Relaxed structures: Pb5S4Te

In Pb5S4Te, every Pb atom was replaced by Ge or Sn. Each began in the structure of Pb5S4Te, and the atoms and the lattice relaxed within its symmetry.

Pb5S4Te (C2/m), relaxed in r2SCAN:
{"group": "C2/m", "cell": {"a": 14.226, "b": 4.302, "c": 10.58, "beta": 119.46}, "sites": [["Pb", "2c", 0, 0, 0.5], ["Pb", "4i", 0.1071, 0.5, 0.8847], ["Pb", "4i", 0.2061, 0, 0.3129], ["S", "4i", 0.0918, 0.5, 0.3929], ["S", "4i", 0.2032, 0, 0.7886], ["Te", "2a", 0, 0, 0]]}

Pb5S4Te (C2/m), relaxed in PBEsol:
{"group": "C2/m", "cell": {"a": 14.056, "b": 4.248, "c": 10.429, "beta": 119.47}, "sites": [["Pb", "2c", 0, 0, 0.5], ["Pb", "4i", 0.1093, 0.5, 0.8874], ["Pb", "4i", 0.2057, 0, 0.3146], ["S", "4i", 0.0917, 0.5, 0.3928], ["S", "4i", 0.2046, 0, 0.79], ["Te", "2a", 0, 0, 0]]}

Pb5S4Te (C2/m), relaxed in HSE06:
{"group": "C2/m", "cell": {"a": 14.215, "b": 4.293, "c": 10.578, "beta": 119.48}, "sites": [["Pb", "2c", 0, 0, 0.5], ["Pb", "4i", 0.1063, 0.5, 0.8836], ["Pb", "4i", 0.2061, 0, 0.3122], ["S", "4i", 0.0919, 0.5, 0.3928], ["S", "4i", 0.2029, 0, 0.7886], ["Te", "2a", 0, 0, 0]]}

Pb5S4Te (C2/m), relaxed in HSEsol:
{"group": "C2/m", "cell": {"a": 14.045, "b": 4.244, "c": 10.438, "beta": 119.48}, "sites": [["Pb", "2c", 0, 0, 0.5], ["Pb", "4i", 0.1079, 0.5, 0.8857], ["Pb", "4i", 0.2058, 0, 0.3134], ["S", "4i", 0.0914, 0.5, 0.3923], ["S", "4i", 0.2039, 0, 0.7891], ["Te", "2a", 0, 0, 0]]}

Ge5S4Te (C2/m), unstable to distortion according to a learned potential, relaxed in PBEsol:
{"group": "C2/m", "cell": {"a": 12.75, "b": 3.863, "c": 9.502, "beta": 119.32}, "sites": [["Ge", "2c", 0, 0, 0.5], ["Ge", "4i", 0.1038, 0.5, 0.8777], ["Ge", "4i", 0.2082, 0, 0.3129], ["S", "4i", 0.0891, 0.5, 0.3911], ["S", "4i", 0.2026, 0, 0.7839], ["Te", "2a", 0, 0, 0]]}

Ge5S4Te (C2/m), unstable to distortion according to a learned potential, relaxed in HSE06:
{"group": "C2/m", "cell": {"a": 12.96, "b": 3.902, "c": 9.701, "beta": 119.21}, "sites": [["Ge", "2c", 0, 0, 0.5], ["Ge", "4i", 0.0957, 0.5, 0.867], ["Ge", "4i", 0.21, 0, 0.3068], ["S", "4i", 0.0847, 0.5, 0.3873], ["S", "4i", 0.2008, 0, 0.7768], ["Te", "2a", 0, 0, 0]]}

Ge5S4Te (C2/m), unstable to distortion according to a learned potential, relaxed in HSEsol:
{"group": "C2/m", "cell": {"a": 12.775, "b": 3.861, "c": 9.549, "beta": 119.27}, "sites": [["Ge", "2c", 0, 0, 0.5], ["Ge", "4i", 0.0999, 0.5, 0.872], ["Ge", "4i", 0.2088, 0, 0.3096], ["S", "4i", 0.0858, 0.5, 0.388], ["S", "4i", 0.2017, 0, 0.7794], ["Te", "2a", 0, 0, 0]]}

Sn5S4Te (C2/m), unstable to distortion according to a learned potential, relaxed in PBEsol:
{"group": "C2/m", "cell": {"a": 13.65, "b": 4.14, "c": 10.164, "beta": 119.36}, "sites": [["S", "4i", 0.0872, 0.5, 0.3879], ["S", "4i", 0.2047, 0, 0.785], ["Sn", "2c", 0, 0, 0.5], ["Sn", "4i", 0.1096, 0.5, 0.8851], ["Sn", "4i", 0.2058, 0, 0.3154], ["Te", "2a", 0, 0, 0]]}

Sn5S4Te (C2/m), unstable to distortion according to a learned potential, relaxed in HSE06:
{"group": "C2/m", "cell": {"a": 13.834, "b": 4.167, "c": 10.398, "beta": 119.34}, "sites": [["S", "4i", 0.0825, 0.5, 0.3817], ["S", "4i", 0.2029, 0, 0.7789], ["Sn", "2c", 0, 0, 0.5], ["Sn", "4i", 0.106, 0.5, 0.8781], ["Sn", "4i", 0.2044, 0, 0.3101], ["Te", "2a", 0, 0, 0]]}

Sn5S4Te (C2/m), unstable to distortion according to a learned potential, relaxed in HSEsol:
{"group": "C2/m", "cell": {"a": 13.642, "b": 4.132, "c": 10.199, "beta": 119.29}, "sites": [["S", "4i", 0.0836, 0.5, 0.3836], ["S", "4i", 0.2038, 0, 0.7809], ["Sn", "2c", 0, 0, 0.5], ["Sn", "4i", 0.1082, 0.5, 0.8817], ["Sn", "4i", 0.205, 0, 0.3131], ["Te", "2a", 0, 0, 0]]}

Sn5S4Te (C2/m), held on the lattice of Pb5S4Te, relaxed in r2SCAN:
{"group": "C2/m", "cell": {"a": 14.227, "b": 4.302, "c": 10.582, "beta": 119.45}, "sites": [["S", "4i", 0.0807, 0.5, 0.3835], ["S", "4i", 0.2016, 0, 0.7731], ["Sn", "2c", 0, 0, 0.5], ["Sn", "4i", 0.0969, 0.5, 0.8686], ["Sn", "4i", 0.2099, 0, 0.3066], ["Te", "2a", 0, 0, 0]]}

Sn5S4Te (C2/m), held on the lattice of Pb5S4Te, relaxed in PBEsol:
{"group": "C2/m", "cell": {"a": 14.056, "b": 4.248, "c": 10.429, "beta": 119.47}, "sites": [["S", "4i", 0.0879, 0.5, 0.3891], ["S", "4i", 0.2016, 0, 0.7818], ["Sn", "2c", 0, 0, 0.5], ["Sn", "4i", 0.1021, 0.5, 0.8755], ["Sn", "4i", 0.2086, 0, 0.3112], ["Te", "2a", 0, 0, 0]]}

Sn5S4Te (C2/m), held on the lattice of Pb5S4Te, relaxed in HSE06:
{"group": "C2/m", "cell": {"a": 14.214, "b": 4.293, "c": 10.579, "beta": 119.47}, "sites": [["S", "4i", 0.0818, 0.5, 0.3839], ["S", "4i", 0.2014, 0, 0.7743], ["Sn", "2c", 0, 0, 0.5], ["Sn", "4i", 0.0964, 0.5, 0.8682], ["Sn", "4i", 0.2099, 0, 0.3059], ["Te", "2a", 0, 0, 0]]}

Sn5S4Te (C2/m), held on the lattice of Pb5S4Te, relaxed in HSEsol:
{"group": "C2/m", "cell": {"a": 14.045, "b": 4.244, "c": 10.439, "beta": 119.48}, "sites": [["S", "4i", 0.0823, 0.5, 0.3834], ["S", "4i", 0.2023, 0, 0.7764], ["Sn", "2c", 0, 0, 0.5], ["Sn", "4i", 0.1003, 0.5, 0.8723], ["Sn", "4i", 0.208, 0, 0.3083], ["Te", "2a", 0, 0, 0]]}
